Relaxed structures: ScPb2TaO6

A uniaxial stress strained ScPb2TaO6 along [100]. Positive strain is tensile. Indices refer to the conventional cell of the ordered crystal (P4/mbm). The atoms and the rest of the lattice relaxed, so that the only stress is the imposed one.

ScPb2TaO6 (P4/mbm), -1% uniaxial strain along [100], relaxed in HSE06 (VASP):
{"group": "Pbam", "cell": {"a": 5.64, "b": 5.717, "c": 8.254}, "sites": [["O", "4e", 0, 0, 0.2605], ["O", "4g", 0.1879, 0.311, 0], ["O", "4h", 0.2466, 0.7467, 0.5], ["Pb", "4f", 0, 0.5, 0.227], ["Sc", "2a", 0, 0, 0], ["Ta", "2b", 0, 0, 0.5]]}

ScPb2TaO6 (P4/mbm), -1% uniaxial strain along [100], relaxed in PBEsol (VASP):
{"group": "Pbam", "cell": {"a": 5.627, "b": 5.706, "c": 8.233}, "sites": [["O", "4e", 0, 0, 0.259], ["O", "4g", 0.188, 0.3107, 0], ["O", "4h", 0.2446, 0.7446, 0.5], ["Pb", "4f", 0, 0.5, 0.2274], ["Sc", "2a", 0, 0, 0], ["Ta", "2b", 0, 0, 0.5]]}

ScPb2TaO6 (P4/mbm), -1% uniaxial strain along [100], relaxed in r2SCAN (VASP):
{"group": "Pbam", "cell": {"a": 5.652, "b": 5.729, "c": 8.27}, "sites": [["O", "4e", 0, 0, 0.26], ["O", "4g", 0.1879, 0.3109, 0], ["O", "4h", 0.2454, 0.7455, 0.5], ["Pb", "4f", 0, 0.5, 0.2272], ["Sc", "2a", 0, 0, 0], ["Ta", "2b", 0, 0, 0.5]]}

ScPb2TaO6 (P4/mbm), -2% uniaxial strain along [100], relaxed in HSE06 (VASP):
{"group": "Pbam", "cell": {"a": 5.583, "b": 5.737, "c": 8.274}, "sites": [["O", "4e", 0, 0, 0.2606], ["O", "4g", 0.1867, 0.311, 0], ["O", "4h", 0.2461, 0.7462, 0.5], ["Pb", "4f", 0, 0.5, 0.227], ["Sc", "2a", 0, 0, 0], ["Ta", "2b", 0, 0, 0.5]]}

ScPb2TaO6 (P4/mbm), -2% uniaxial strain along [100], relaxed in PBEsol (VASP):
{"group": "Pbam", "cell": {"a": 5.57, "b": 5.729, "c": 8.252}, "sites": [["O", "4e", 0, 0, 0.2591], ["O", "4g", 0.1868, 0.3107, 0], ["O", "4h", 0.2436, 0.7438, 0.5], ["Pb", "4f", 0, 0.5, 0.2274], ["Sc", "2a", 0, 0, 0], ["Ta", "2b", 0, 0, 0.5]]}

ScPb2TaO6 (P4/mbm), -2% uniaxial strain along [100], relaxed in r2SCAN (VASP):
{"group": "Pbam", "cell": {"a": 5.595, "b": 5.751, "c": 8.289}, "sites": [["O", "4e", 0, 0, 0.2601], ["O", "4g", 0.1867, 0.3109, 0], ["O", "4h", 0.2448, 0.7449, 0.5], ["Pb", "4f", 0, 0.5, 0.2272], ["Sc", "2a", 0, 0, 0], ["Ta", "2b", 0, 0, 0.5]]}

ScPb2TaO6 (P4/mbm), -3% uniaxial strain along [100], relaxed in HSE06 (VASP):
{"group": "Pbam", "cell": {"a": 5.526, "b": 5.759, "c": 8.293}, "sites": [["O", "4e", 0, 0, 0.2607], ["O", "4g", 0.1854, 0.311, 0], ["O", "4h", 0.246, 0.7461, 0.5], ["Pb", "4f", 0, 0.5, 0.227], ["Sc", "2a", 0, 0, 0], ["Ta", "2b", 0, 0, 0.5]]}

ScPb2TaO6 (P4/mbm), -3% uniaxial strain along [100], relaxed in PBEsol (VASP):
{"group": "Pbam", "cell": {"a": 5.513, "b": 5.752, "c": 8.27}, "sites": [["O", "4e", 0, 0, 0.2592], ["O", "4g", 0.1854, 0.3106, 0], ["O", "4h", 0.2423, 0.7427, 0.5], ["Pb", "4f", 0, 0.5, 0.2274], ["Sc", "2a", 0, 0, 0], ["Ta", "2b", 0, 0, 0.5]]}

ScPb2TaO6 (P4/mbm), -3% uniaxial strain along [100], relaxed in r2SCAN (VASP):
{"group": "Pbam", "cell": {"a": 5.538, "b": 5.773, "c": 8.308}, "sites": [["O", "4e", 0, 0, 0.2602], ["O", "4g", 0.1853, 0.3109, 0], ["O", "4h", 0.2442, 0.7444, 0.5], ["Pb", "4f", 0, 0.5, 0.2273], ["Sc", "2a", 0, 0, 0], ["Ta", "2b", 0, 0, 0.5]]}

ScPb2TaO6 (P4/mbm), -3% uniaxial strain along [100], other dimensions held, relaxed in HSE06 (VASP):
{"group": "Pbam", "cell": {"a": 5.526, "b": 5.697, "c": 8.236}, "sites": [["O", "4e", 0, 0, 0.2599], ["O", "4g", 0.1854, 0.3118, 0], ["O", "4h", 0.2449, 0.7451, 0.5], ["Pb", "4f", 0, 0.5, 0.2276], ["Sc", "2a", 0, 0, 0], ["Ta", "2b", 0, 0, 0.5]]}

ScPb2TaO6 (P4/mbm), -3% uniaxial strain along [100], other dimensions held, relaxed in PBEsol (VASP):
{"group": "Pbam", "cell": {"a": 5.513, "b": 5.684, "c": 8.216}, "sites": [["O", "4e", 0, 0, 0.2586], ["O", "4g", 0.1856, 0.3114, 0], ["O", "4h", 0.2385, 0.739, 0.5], ["Pb", "4f", 0, 0.5, 0.2281], ["Sc", "2a", 0, 0, 0], ["Ta", "2b", 0, 0, 0.5]]}

ScPb2TaO6 (P4/mbm), -3% uniaxial strain along [100], other dimensions held, relaxed in r2SCAN (VASP):
{"group": "Pbam", "cell": {"a": 5.538, "b": 5.709, "c": 8.252}, "sites": [["O", "4e", 0, 0, 0.2595], ["O", "4g", 0.1854, 0.3117, 0], ["O", "4h", 0.2429, 0.7431, 0.5], ["Pb", "4f", 0, 0.5, 0.228], ["Sc", "2a", 0, 0, 0], ["Ta", "2b", 0, 0, 0.5]]}
